V4SSe7 (P3m1)

V4SSe7 was derived from Nb4SSe7 (P3m1; itself made from NbSe2 by substitution) by replacing Nb by V.

How was it computed?
The geometry is from PBE+D3(BJ) (VASP, 500 eV cutoff) under symmetry constraints. Single-point runs followed with LDA (GPAW).

Computing times, on virtual CPUs of a shared server
Method | k-points | One run
PBE+D3(BJ) (VASP) | 12×12×2 | not given
LDA (GPAW) | 12×12×2 | 26 min on 8 CPUs
One run is the wall time to compute the 12-atom cell from scratch, at fixed geometry with those k-points, plus any analysis of its bands, orbitals and charges, which differs between methods.

The density of states is a broadened average over interpolated bands, and can be 20% or more from the value at the Fermi level itself. The formation energy's elemental references include the S8 molecule. The spins were started parallel, and another order may lie lower.

Where are the atoms?
The crystal is trigonal (P3m1). Its primitive cell in extended XYZ format, in Å:
12
Lattice="1.6399 -2.8405 0 1.6399 2.8405 0 0 0 23.8767" pbc="T T T"
S 1.64 0.947 22.321
Se 1.64 -0.947 16.449
Se 1.64 -0.947 7.488
Se 1.64 0.947 1.457
Se 1.64 -0.947 19.628
Se 1.64 -0.947 4.308
Se 0 0 10.376
Se 0 0 13.561
V 0 0 23.708
V 0 0 5.888
V 1.64 0.947 11.968
V 0 0 18.047

What does the calculation predict?
Formation energy (eV/atom): PBE+D3(BJ) gives −0.732
Spin moment per atom (μB): PBE+D3(BJ) gives 0.27, LDA gives 0.07
Volume per atom (Å³): PBE+D3(BJ) gives 18.54
Density of states within 0.4 eV of E_F (states/eV per atom): PBE+D3(BJ) gives 0.51, LDA gives 0.76

It has no band gap in PBE+D3(BJ), and the states at the Fermi level are mainly V d.